Relaxed structures from a DFT study of interstitial Ag in BN (P63/mmc)

They can include metastable forms and reference structures, such as a clean host or a free molecule. Learned potentials proposed many of the starting structures, and made any amorphous part.

A periodic cell (AgB48N48, charge -1), relaxed in DD-RSH-CAM:
97
Lattice="3.7508 -6.4965 6.5286 -7.5016 0 6.5286 -5.001 -8.662 0" pbc="T T T"
B -1.213 -0.741 1.397
B -4.992 -7.24 1.513
N -4.981 -5.791 1.534
N -3.724 -3.616 1.529
B -2.473 -2.883 1.501
B -3.721 -9.402 1.635
N -3.732 -7.957 1.637
B -3.732 -5.061 1.593
N -1.223 -3.616 1.617
B 0.034 -2.903 1.622
N 0.036 -1.463 1.565
B -2.481 -7.231 1.689
N -2.478 -5.785 1.672
B -1.223 -5.06 1.685
N -2.51 -11.568 4.817
B -2.515 -10.128 4.823
N -1.266 -9.41 4.812
B -3.763 -12.303 4.865
N -5.021 -11.567 4.887
B -5.019 -10.132 4.92
N -3.77 -9.403 4.864
B -3.763 -7.958 4.893
B -1.254 -7.957 4.865
N -0.017 -7.257 4.928
N -2.52 -7.236 4.872
B -5.02 -5.791 4.943
B -2.511 -5.782 4.894
N -3.78 -5.066 4.878
N -1.287 -5.06 4.946
N 1.252 -5.061 4.915
B -3.775 -3.625 4.932
B -1.275 -3.639 4.914
N -2.53 -2.896 4.934
N -6.272 -9.401 5.038
N -5.023 -7.237 4.964
N -6.274 -5.072 4.987
B -6.276 -3.626 4.957
N -5.026 -2.901 4.979
B -7.519 -10.131 5.085
B -6.26 -7.961 5.104
B -7.518 -5.787 5.113
B -5.03 -1.466 5.099
N -10.028 -7.232 5.249
N -8.774 -9.409 5.255
N -7.512 -7.232 5.273
B -8.774 -7.957 5.365
B -0.011 -5.792 5.351
N 0.022 -5.792 7.003
B -3.782 -13.764 7.756
B 0.029 -7.169 7.752
B -1.157 -5.106 7.781
N -2.476 -14.462 7.877
N -6.209 -12.288 7.892
N -3.733 -12.284 7.855
B -4.971 -11.557 7.915
N -1.228 -7.948 7.852
N 1.287 -7.947 7.869
B -2.477 -7.237 7.908
N -2.465 -5.801 7.887
B -2.487 -11.57 7.983
N -2.474 -10.119 8.024
B -3.723 -9.397 8.047
B -1.223 -9.383 7.98
B -7.451 -11.579 8.06
N -4.973 -10.115 8.064
N -3.727 -7.957 8.053
B -4.969 -7.234 8.141
N -4.962 -5.791 8.146
B -3.699 -5.079 8.05
N -3.709 -3.631 8.108
N -9.968 -10.125 8.205
N -7.465 -10.128 8.169
B -8.716 -9.405 8.218
B -6.218 -9.399 8.155
N -8.726 -7.956 8.24
N -6.223 -7.954 8.207
B -7.472 -7.228 8.246
N -7.472 -5.785 8.228
B -6.215 -5.07 8.205
N -6.215 -3.626 8.186
B -4.959 -2.91 8.177
Ag -4.946 -14.473 9.647
N -8.757 -13.733 11.435
B -8.767 -12.291 11.411
B -7.517 -10.128 11.386
N -6.266 -9.413 11.383
B -6.283 -7.958 11.411
N -5.018 -7.237 11.423
B -5.026 -5.783 11.422
N -7.512 -11.573 11.453
B -5.023 -10.126 11.459
N -3.772 -9.403 11.459
B -3.779 -7.955 11.469
B -7.528 -14.453 11.599
B -6.273 -12.284 11.61
N -5.018 -11.571 11.574
N -2.52 -7.235 11.566

A periodic cell (AgB48N48, charge +1), relaxed in HSE06:
97
Lattice="3.7508 -6.4965 6.5286 -7.5016 0 6.5286 -5.001 -8.662 0" pbc="T T T"
N -2.499 -5.771 1.716
B -3.747 -5.049 1.737
B -1.248 -5.049 1.687
N -3.749 -3.607 1.705
B -2.49 -7.21 1.768
N -5 -5.77 1.798
N -1.25 -3.604 1.765
B -2.504 -2.891 1.796
B 0.003 -2.9 1.828
B -3.726 -9.384 1.947
N -3.742 -7.933 1.924
N -2.51 -1.445 1.906
N -6.258 -7.929 2.01
B -4.992 -7.194 1.955
N 0.004 -1.449 2.01
B -1.275 -0.731 2.073
N 1.248 -5.043 4.709
B -3.75 -12.262 4.84
N 0.004 -7.214 4.784
B -0.003 -5.77 4.796
B -6.244 -3.611 4.814
N -4.998 -2.883 4.85
B -4.988 -1.445 4.784
N -4.996 -11.547 4.942
N -2.497 -11.546 4.854
B -2.496 -10.101 4.924
N -8.752 -9.379 4.897
N -1.245 -9.38 4.897
B -8.749 -7.936 4.883
B -1.247 -7.937 4.888
N -7.502 -7.213 4.949
N -2.494 -7.215 4.95
B -7.5 -5.77 4.908
B -2.496 -5.772 4.943
N -1.244 -5.051 4.907
N -6.248 -5.048 4.911
B -3.747 -3.607 4.928
B -1.247 -3.607 4.941
B -7.501 -10.104 4.959
B -4.997 -10.103 4.982
N -6.25 -9.381 4.984
N -3.745 -9.381 4.975
B -6.25 -7.935 4.985
B -3.745 -7.935 4.98
N -4.998 -7.214 4.985
B -4.997 -5.77 4.957
N -3.746 -5.049 4.952
N -2.497 -2.884 4.958
Ag 3.306 -6.771 6.54
N -6.251 -12.267 8.138
B -7.502 -11.544 8.129
N -7.501 -10.101 8.137
N -5 -10.105 8.114
B -6.25 -9.379 8.108
B -3.75 -9.383 8.112
N -6.252 -7.935 8.095
N -3.748 -7.938 8.088
B -7.502 -7.214 8.136
B -5 -7.214 8.077
B -2.498 -7.213 8.109
N -7.503 -5.769 8.148
N -5.003 -5.768 8.093
N -2.497 -5.769 8.105
B -6.253 -5.048 8.14
B -3.75 -5.048 8.097
N -3.753 -3.604 8.129
N -3.748 -12.269 8.243
B -5.001 -11.547 8.159
B -2.5 -11.542 8.245
N -2.498 -10.104 8.156
B -8.746 -9.379 8.211
B -1.248 -9.382 8.184
N -8.752 -7.936 8.204
N -1.248 -7.937 8.168
B -1.248 -5.047 8.157
N -6.252 -3.602 8.221
B -4.998 -2.884 8.216
N -9.999 -10.102 8.301
B -0.007 -7.216 8.291
N 0.002 -5.773 8.261
B -3.765 -13.702 8.356
N -5.005 -7.218 11.017
N -8.746 -13.7 11.126
B -3.735 -7.962 11.055
N -2.487 -7.216 11.131
B -5.015 -5.747 11.065
B -7.482 -14.422 11.154
N -3.745 -9.388 11.212
B -6.267 -7.946 11.193
N -6.248 -13.709 11.319
B -8.749 -12.255 11.29
B -4.999 -10.107 11.289
N -6.247 -9.38 11.287
B -6.249 -12.263 11.354
N -7.499 -11.544 11.354
N -4.999 -11.544 11.384
B -7.5 -10.101 11.367

A periodic cell (AgB48N48, charge +1), relaxed in DD-RSH-CAM:
97
Lattice="3.7508 -6.4965 6.5286 -7.5016 0 6.5286 -5.001 -8.662 0" pbc="T T T"
N -2.499 -5.772 1.728
B -1.249 -5.05 1.707
N -3.749 -3.606 1.727
B -2.492 -7.211 1.766
N -4.999 -5.768 1.805
B -3.745 -5.048 1.751
N -1.249 -3.605 1.782
B -2.503 -2.891 1.814
B 0.003 -2.899 1.84
B -3.724 -9.383 1.94
N -3.746 -7.934 1.904
B -4.992 -7.193 1.95
N -2.512 -1.446 1.917
N -6.256 -7.931 2.004
N 0.006 -1.446 2.006
B -1.276 -0.734 2.077
N 1.248 -5.043 4.699
B -3.749 -12.261 4.822
N -2.496 -11.546 4.835
N 0.002 -7.214 4.768
B -0.004 -5.77 4.78
B -6.243 -3.611 4.804
N -4.998 -2.883 4.841
B -4.988 -1.445 4.782
N -4.996 -11.547 4.917
B -7.5 -10.105 4.934
B -2.495 -10.101 4.898
N -8.75 -9.38 4.881
N -6.248 -9.38 4.949
N -3.744 -9.381 4.946
N -1.245 -9.379 4.871
B -8.748 -7.937 4.866
B -1.249 -7.937 4.865
N -7.501 -7.213 4.924
N -2.495 -7.214 4.928
B -7.5 -5.77 4.887
B -4.998 -5.769 4.94
B -2.497 -5.771 4.924
N -6.249 -5.048 4.895
N -3.747 -5.048 4.936
N -1.245 -5.05 4.889
B -3.747 -3.607 4.912
B -1.247 -3.607 4.919
N -2.497 -2.884 4.935
B -4.995 -10.103 4.951
B -6.249 -7.934 4.957
B -3.745 -7.936 4.957
N -4.997 -7.214 4.962
Ag 3.314 -6.766 6.539
B -7.5 -11.544 8.146
N -7.503 -10.101 8.149
N -5 -10.103 8.131
B -6.252 -9.381 8.124
B -3.749 -9.383 8.137
N -6.252 -7.936 8.116
N -3.748 -7.938 8.12
B -5.001 -7.215 8.108
B -2.497 -7.214 8.14
N -5.002 -5.769 8.124
N -2.499 -5.77 8.134
B -3.75 -5.046 8.126
N -6.25 -12.269 8.156
B -5.003 -11.544 8.174
N -2.498 -10.105 8.182
B -8.747 -9.377 8.217
B -1.249 -9.382 8.211
N -8.752 -7.934 8.21
N -1.247 -7.937 8.197
B -7.501 -7.213 8.155
N -7.503 -5.769 8.172
B -6.253 -5.049 8.166
B -1.25 -5.048 8.18
N -6.253 -3.604 8.241
N -3.751 -3.603 8.151
B -4.999 -2.886 8.232
N -3.752 -12.268 8.255
B -2.502 -11.544 8.26
N -9.998 -10.103 8.303
B -0.007 -7.213 8.31
N 0.002 -5.771 8.278
B -3.763 -13.701 8.364
N -5.006 -7.218 11.016
N -8.746 -13.704 11.141
B -3.735 -7.963 11.056
N -2.489 -7.216 11.148
B -5.014 -5.746 11.065
B -7.482 -14.423 11.164
N -3.745 -9.388 11.206
B -6.268 -7.946 11.18
N -6.248 -13.71 11.313
B -8.748 -12.256 11.284
B -6.248 -12.264 11.339
N -7.499 -11.544 11.339
B -7.501 -10.101 11.345
B -5.001 -10.107 11.272
N -6.249 -9.38 11.27
N -4.999 -11.544 11.364

A periodic cell (AgB48N48, net moment 1 μB), relaxed in r2SCAN+rVV10:
97
Lattice="3.7508 -6.4965 6.5286 -7.5016 0 6.5286 -5.001 -8.662 0" pbc="T T T"
B -1.233 -0.733 1.347
B -4.996 -7.225 1.518
N -3.744 -3.611 1.546
B -2.491 -2.892 1.478
N -4.997 -5.781 1.566
B -3.746 -5.056 1.631
N -1.247 -3.613 1.616
B 0.004 -2.892 1.627
N 0.002 -1.448 1.562
B -3.75 -9.39 1.681
N -3.755 -7.946 1.687
B -2.501 -7.224 1.749
N -2.499 -5.778 1.72
B -1.246 -5.056 1.713
Ag -8.313 -8.209 3.24
N 0.006 -7.224 4.748
N 1.26 -5.055 4.746
B -3.748 -12.272 4.8
N -2.495 -11.553 4.834
N -1.244 -9.39 4.83
B -1.247 -7.946 4.796
N -2.501 -7.223 4.823
B -2.501 -5.777 4.819
B 0.004 -5.776 4.75
N -1.252 -5.051 4.766
N -5 -11.547 4.868
B -2.497 -10.109 4.858
N -3.75 -9.389 4.926
B -3.749 -7.945 4.932
N -3.752 -5.057 4.894
B -1.251 -3.609 4.872
B -5.003 -10.107 4.997
B -4.999 -5.78 5.004
B -6.249 -3.616 4.994
B -3.75 -3.615 4.982
N -4.998 -2.893 5.041
N -2.499 -2.889 5.018
N -4.997 -7.224 5.061
N -8.747 -5.061 5.1
N -6.248 -5.06 5.053
N -6.246 -9.391 5.21
B -7.493 -5.774 5.22
B -5.003 -1.458 5.205
B -7.5 -10.125 5.25
B -6.235 -7.94 5.272
N -10.02 -7.213 5.313
B -8.754 -7.946 5.38
N -8.759 -9.424 5.463
N -7.475 -7.204 5.46
N -0.006 -5.768 7.484
B -3.738 -13.706 7.716
B 0.001 -7.232 7.712
N -2.483 -14.442 7.812
N 1.264 -7.956 7.789
B -1.252 -5.051 7.791
N -3.742 -12.268 7.878
N -1.249 -7.949 7.861
N -2.494 -5.779 7.939
N -6.244 -12.278 7.976
B -4.993 -11.552 8.004
B -2.492 -11.553 8.025
B -1.243 -9.388 8.014
B -2.496 -7.225 7.969
N -2.491 -10.111 8.094
B -3.74 -9.39 8.14
N -3.739 -7.945 8.14
B -3.741 -5.06 8.113
B -7.49 -11.559 8.16
N -4.99 -10.118 8.178
B -4.991 -7.226 8.216
N -4.992 -5.781 8.2
B -6.245 -5.058 8.239
N -6.248 -3.614 8.219
N -3.742 -3.617 8.179
B -4.995 -2.895 8.237
N -10.003 -10.114 8.293
N -7.492 -10.118 8.287
B -8.748 -9.394 8.31
B -6.24 -9.395 8.268
N -8.75 -7.948 8.329
N -6.241 -7.949 8.298
B -7.496 -7.225 8.311
N -7.497 -5.778 8.286
B -6.243 -7.948 11.311
N -4.989 -7.224 11.329
B -4.989 -5.778 11.328
N -8.74 -13.72 11.424
B -8.745 -12.277 11.418
B -7.495 -10.114 11.394
N -6.243 -9.393 11.375
B -3.74 -7.944 11.443
N -7.494 -11.556 11.482
B -4.996 -10.118 11.473
N -3.746 -9.39 11.459
B -7.5 -14.438 11.626
N -2.493 -7.223 11.595
B -6.252 -12.276 11.66
